Crystal record: Ti2PtAuIn2 (P-6m2)

This crystal was derived from Ti2PtPdIn2 (P-6m2) by replacing Pd by Au.

How was it computed?
We optimised the atoms and lattice with plane-wave r2SCAN in our DFT code, keeping the symmetry. For comparison we relaxed it with the hybrid HSE06 (our DFT code).

Computing times, on virtual CPUs of a shared AMD EPYC server
Method | k-points | One run
r2SCAN (our DFT code) | 9×9×7 | 58 s on 1 CPU
rSCAN (VASP) | 9×9×7 | not given
HSE06 (our DFT code) | 7×7×6 | 98 s on 4 CPUs
One run is the wall time to compute the 6-atom cell from scratch, at fixed geometry with those k-points, plus any analysis of its bands, orbitals and charges, which differs between methods.

The plasma energy is the unscreened one, from the bands' slopes on the Fermi surface, which was sampled on a fine grid of its own, and not on the k-mesh. It is not the plasmon's energy, which is shifted by transitions between bands. Among metals that have been measured, Drude fits to optical data mostly come within 10% of such values for simple and noble metals. They are up to about 40% lower for transition metals and their compounds, and lower still for strongly correlated ones. The mean over directions is a root mean square, and can be far from the value in any one direction: here the values in the basal plane and along c differ by a factor of up to 2.2. Spin-orbit coupling can matter with Au and Pt: in tests on metals with 5d elements, it lowered the plasma energy by 5% typically and 17% at most. The resistivity is only the part that phonons cause in a perfect, ordered crystal, by the Boltzmann equation with harmonic phonons and no thermal expansion. In tests, half of 74 compounds measured 1.1 to 2 times r2SCAN's value, or 1.2 to 2.1 times PBEsol's, in part from their defects. A quarter measured more, carbides often several times as much, and a few about a third less than was computed. Spin-orbit coupling is left out, and can matter with Au or Pt: in tests with Ta, W, Re, Ir and Pt, leaving it out put the resistivity 4 to 36% low. The mean over directions is the inverse of the mean conductivity, and is near a polycrystal's value. HSE06 tends to make a metal's bands too wide and its moments too large, so a GGA is often nearer to measurement.

Where are the atoms?
The crystal is hexagonal (P-6m2). Its primitive cell in JSON:
{"lattice_angstrom": [[4.6411, 0.0, 0.0], [-2.3205, 4.0193, 0.0], [0.0, 0.0, 5.7453]], "species": ["Ti", "Ti", "Au", "In", "In", "Pt"], "fractional": [[0.0, 0.0, 0.2607], [0.0, 0.0, 0.7393], [0.3333, 0.6667, 0.0], [0.3333, 0.6667, 0.5], [0.6667, 0.3333, 0.0], [0.6667, 0.3333, 0.5]]}

What is known of its stability?
At 0 K, r2SCAN finds no imaginary vibration in a supercell of 108 atoms, though the machine-learned potential MACE-MPA-0 finds a vibration that is very soft or unstable.

What does the calculation predict?
Formation energy (eV/atom): r2SCAN gives −0.486, HSE06 gives −0.485
Volume per atom (Å³): r2SCAN gives 17.86, HSE06 gives 17.94
Resistivity from phonons at 300 K (mean over directions), in μΩ cm: r2SCAN gives 37.0
Drude plasma energy (mean over directions), in eV: r2SCAN gives 4.57

It has no band gap in r2SCAN, and the states at the Fermi level are mainly Ti d. It has none in HSE06 either. Local-orbital vdW-DF in the program SIESTA disagrees on the formation energy, giving −0.318 eV/atom. BEEF-vdW in the program VASP disagrees on the formation energy, giving −0.330 eV/atom.